SnMo2S4Te2 (P3m1)

SnMo2S4Te2 was derived from WMo2S4Te2 (P3m1) by replacing W by Sn.

How was it computed?
The geometry is from r2SCAN+D3(BJ) (VASP, 500 eV cutoff) under symmetry constraints.

Computing times, on virtual CPUs of a shared Intel Xeon server
Method | k-points | One run
r2SCAN+D3(BJ) (VASP) | 12×12×2 | not given
r2SCAN+D3(BJ) (GPAW) | 12×12×2 | 5.4 min on 8 CPUs
r2SCAN (GPAW) | 12×12×2 | 5.9 min on 8 CPUs
HLE17 (VASP) | 12×12×2 | not given
SCAN0 (VASP) | 7×7×1 | not given
HSE06+D3(BJ) (VASP) | 7×7×1 | not given
One run is the wall time to compute the 9-atom cell from scratch, at fixed geometry with those k-points, plus any analysis of its bands, orbitals and charges, which differs between methods.

A machine-learned potential finds that this structure, once disturbed, distorts and gains at least 13 meV per atom. The formation energy's elemental references include the S8 molecule.

Where are the atoms?
Trigonal, P3m1 (No. 156), with a = 3.422 Å, c = 19.874 Å
S 1a (0, 0, 0.2313), 1a (0, 0, 0.3803), 1b (1/3, 2/3, 0.0820), 1b (1/3, 2/3, 0.9189)
Mo 1b (1/3, 2/3, 0.3058), 1b (1/3, 2/3, 0.6674)
Te 1a (0, 0, 0.5747), 1a (0, 0, 0.7601)
Sn 1a (0, 0, 0.0007)

Sn has 6 S at 2.55 to 2.56 Å.

What does the calculation predict?
Property | r2SCAN+D3(BJ)
Formation energy (eV/atom) | −0.448
Volume per atom (Å³) | 22.40

It has no band gap in r2SCAN+D3(BJ).